Relaxed structures: CuSbSe2

Biaxial strain was applied to CuSbSe2 in the (010) plane. Positive strain is tensile. Indices refer to the conventional cell of the ordered crystal (Pnma). The atoms and the rest of the lattice relaxed, so that the only stress is the imposed one.

CuSbSe2 (Pnma), -2.4% biaxial strain in the (010) plane, relaxed in PBE (VASP):
{"group": "Pnma", "cell": {"a": 6.31, "b": 4.121, "c": 14.66}, "sites": [["Cu", "4c", 0.2465, 0.75, 0.6687], ["Sb", "4c", 0.2233, 0.25, 0.9448], ["Se", "4c", 0.1262, 0.75, 0.826], ["Se", "4c", 0.1285, 0.25, 0.5969]]}

CuSbSe2 (Pnma), -1.2% biaxial strain in the (010) plane, relaxed in PBE (VASP):
{"group": "Pnma", "cell": {"a": 6.388, "b": 4.082, "c": 14.841}, "sites": [["Cu", "4c", 0.2496, 0.75, 0.6694], ["Sb", "4c", 0.2269, 0.25, 0.9429], ["Se", "4c", 0.1259, 0.75, 0.8249], ["Se", "4c", 0.1291, 0.25, 0.5964]]}

CuSbSe2 (Pnma), +1.2% biaxial strain in the (010) plane, relaxed in PBE (VASP):
{"group": "Pnma", "cell": {"a": 6.543, "b": 4.018, "c": 15.201}, "sites": [["Cu", "4c", 0.2448, 0.25, 0.1709], ["Sb", "4c", 0.2357, 0.25, 0.9386], ["Se", "4c", 0.126, 0.75, 0.8227], ["Se", "4c", 0.1311, 0.25, 0.5962]]}

CuSbSe2 (Pnma), +2.4% biaxial strain in the (010) plane, relaxed in PBE (VASP):
{"group": "Pnma", "cell": {"a": 6.621, "b": 3.994, "c": 15.381}, "sites": [["Cu", "4c", 0.2381, 0.25, 0.171], ["Sb", "4c", 0.2426, 0.25, 0.9358], ["Se", "4c", 0.1298, 0.75, 0.8212], ["Se", "4c", 0.1347, 0.25, 0.5963]]}

CuSbSe2 (Pnma), +2.4% biaxial strain in the (010) plane, other dimensions held, relaxed in PBE (VASP):
{"group": "Pnma", "cell": {"a": 6.621, "b": 4.048, "c": 15.381}, "sites": [["Cu", "4c", 0.2367, 0.25, 0.1702], ["Sb", "4c", 0.246, 0.25, 0.9345], ["Se", "4c", 0.1321, 0.75, 0.8213], ["Se", "4c", 0.1379, 0.25, 0.5969]]}
